Relaxed structures: CaYRhGa

The amount of Pb in CaYRhGa was varied, by putting it in place of one Ga atom in cells of 28 and 16 atoms. In each cell the atoms and the lattice relaxed.

CaYRhGa (Amm2), relaxed in HSE06:
{"group": "Amm2", "cell": {"a": 4.014, "b": 4.117, "c": 11.351}, "sites": [["Ca", "2a", 0, 0, 0.0012], ["Ga", "2b", 0.5, 0, 0.4104], ["Rh", "2a", 0, 0, 0.274], ["Y", "2b", 0.5, 0, 0.7117]]}

Pb substituting for Ga in CaYRhGa (Amm2), 14.3% Pb, relaxed in r2SCAN:
28
Lattice="-3.9927 -8.2916 0 3.9987 -6.2217 -5.7097 3.9987 -6.2217 5.7097" pbc="T T T"
Y 1.984 -16.502 -3.312
Y 2.024 -12.526 -3.312
Y 2.006 -8.288 -3.301
Y 2.009 -4.133 -3.258
Rh 3.87 -6.206 -2.722
Rh 0.005 -10.393 -2.565
Rh 4 -10.368 -2.602
Ga 2.02 -10.424 -1.083
Ga 5.981 -10.313 -1.083
Ga -2.024 -10.339 -1.035
Ga 2.04 -6.213 -0.981
Pb 2.004 -14.514 -0.831
Ca 4.058 -16.683 0.048
Ca 7.956 -12.416 -0.041
Ca -0.05 -12.345 0.048
Ca 0.045 -8.321 -0.041
Ca 0.002 -4.147 0.006
Ca 4.069 -12.356 0.052
Ca 3.932 -8.381 0.052
Y 2.004 -14.514 2.445
Y 1.996 -6.227 2.409
Y 1.993 -10.383 2.452
Rh 0.132 -8.309 2.988
Rh 0.004 -12.413 3.145
Rh 4.062 -12.434 3.164
Rh 3.939 -8.303 3.164
Ga 2.033 -12.468 4.674
Ga 1.962 -8.302 4.728

Pb substituting for Ga in CaYRhGa (Amm2), 14.3% Pb, relaxed in PBEsol:
28
Lattice="-3.9673 -8.1465 0 3.9742 -6.1132 -5.6513 3.9742 -6.1132 5.6513" pbc="T T T"
Y 2.018 -12.287 -3.296
Y 1.994 -8.16 -3.267
Rh 3.858 -6.095 -2.692
Rh 3.976 -10.187 -2.593
Rh 0.009 -10.21 -2.548
Ga 2.009 -10.258 -1.043
Ga -2.011 -10.147 -1.002
Ga 5.944 -10.117 -1.043
Ga 2.027 -6.105 -0.971
Pb 1.993 -14.261 -0.83
Ca 7.901 -12.196 -0.03
Ca 0.051 -8.179 -0.03
Ca 0.002 -4.074 -0.002
Ca 4.043 -16.392 0.051
Ca -0.058 -12.13 0.051
Ca 4.057 -12.142 0.061
Ca 3.896 -8.233 0.061
Y 1.993 -14.261 2.413
Y 1.988 -10.217 2.416
Y 5.965 -10.158 2.416
Y -2.007 -10.121 2.356
Y 1.985 -6.102 2.384
Rh 0.12 -8.166 2.959
Rh 0.002 -12.198 3.103
Rh 4.031 -12.224 3.115
Rh 3.921 -8.151 3.115
Ga 2.022 -12.261 4.649
Ga 1.952 -8.157 4.68

Pb substituting for Ga in CaYRhGa (Amm2), 14.3% Pb, relaxed in HSE06:
28
Lattice="-3.9376 -8.367 0 3.9418 -6.2775 -5.791 3.9418 -6.2775 5.791" pbc="T T T"
Y 1.955 -16.63 -3.346
Y 1.993 -12.66 -3.346
Y 1.981 -8.359 -3.344
Y 1.98 -4.167 -3.283
Rh 3.794 -6.259 -2.774
Rh 3.943 -10.462 -2.674
Rh 0.013 -10.485 -2.629
Ga 2.001 -10.517 -1.125
Ga -2.003 -10.417 -1.084
Ga 5.885 -10.406 -1.125
Ga 2.018 -6.27 -0.987
Pb 1.974 -14.645 -0.865
Ca 7.838 -12.521 -0.013
Ca 0.048 -8.403 -0.013
Ca 0.001 -4.184 0.039
Ca 3.997 -16.847 0.079
Ca 4.006 -12.464 0.094
Ca -0.048 -12.443 0.079
Ca 3.88 -8.459 0.094
Y 1.964 -6.287 2.447
Y 1.974 -14.645 2.462
Y 1.964 -10.478 2.508
Rh 0.151 -8.387 3.017
Rh -0.006 -12.528 3.162
Rh 4.03 -12.55 3.186
Rh 3.856 -8.373 3.186
Ga 2.009 -12.595 4.707
Ga 1.926 -8.376 4.804

Pb substituting for Ga in CaYRhGa (Amm2), 25% Pb, relaxed in r2SCAN:
16
Lattice="3.9909 -2.0755 5.773 -3.9909 2.0755 5.773 0.0012 -8.2997 0" pbc="T T T"
Rh -0.085 -0.031 3.03
Rh -0.032 -4.116 3.19
Ga 1.996 -4.15 4.681
Ga -2.059 -4.13 4.733
Ga -1.931 -0.019 4.733
Pb 1.997 -8.3 4.907
Ca -0.052 -6.123 5.791
Ca -0.039 -2.182 5.822
Ca -3.951 -1.968 5.822
Ca -3.938 1.974 5.791
Y 1.997 -8.3 8.223
Y -2.06 -4.158 8.232
Y 1.996 -4.15 8.218
Y -1.93 0.008 8.232
Rh 0.086 -6.194 8.803
Rh 0.033 -2.109 8.963

Pb substituting for Ga in CaYRhGa (Amm2), 25% Pb, relaxed in PBEsol:
16
Lattice="3.971 -2.0413 5.6989 -3.971 2.0413 5.6989 -0.0008 -8.167 0" pbc="T T T"
Rh -0.064 -0.036 2.989
Rh -0.026 -4.045 3.136
Ga -2.057 -4.062 4.681
Ga 1.985 -4.083 4.65
Ga -1.914 -0.022 4.681
Pb 1.985 -8.167 4.856
Ca -0.063 -6.019 5.721
Ca -0.045 -2.151 5.749
Ca -3.926 -1.932 5.749
Ca -3.909 1.935 5.721
Y 1.985 -8.167 8.121
Y -2.056 -4.079 8.113
Y 1.985 -4.083 8.097
Y -1.916 -0.005 8.113
Rh 0.064 -6.089 8.688
Rh 0.025 -2.08 8.835

Pb substituting for Ga in CaYRhGa (Amm2), 25% Pb, relaxed in HSE06:
16
Lattice="3.9186 -2.0936 5.8871 -3.9186 2.0936 5.8871 0.0036 -8.3675 0" pbc="T T T"
Ca 0.026 -4.066 0.101
Rh -0.098 -0.024 3.063
Rh -0.06 -4.158 3.233
Ga 1.961 -4.185 4.727
Ga -2.036 -4.162 4.819
Ga -1.88 -0.02 4.819
Pb 1.962 -8.368 4.966
Ca -0.038 -6.164 5.94
Ca -3.878 1.982 5.94
Ca -0.024 -2.21 5.988
Y 1.962 -8.368 8.364
Y -2.023 -4.2 8.405
Y 1.961 -4.185 8.405
Y -1.893 0.018 8.405
Rh 0.101 -6.252 8.95
Rh 0.063 -2.117 9.12
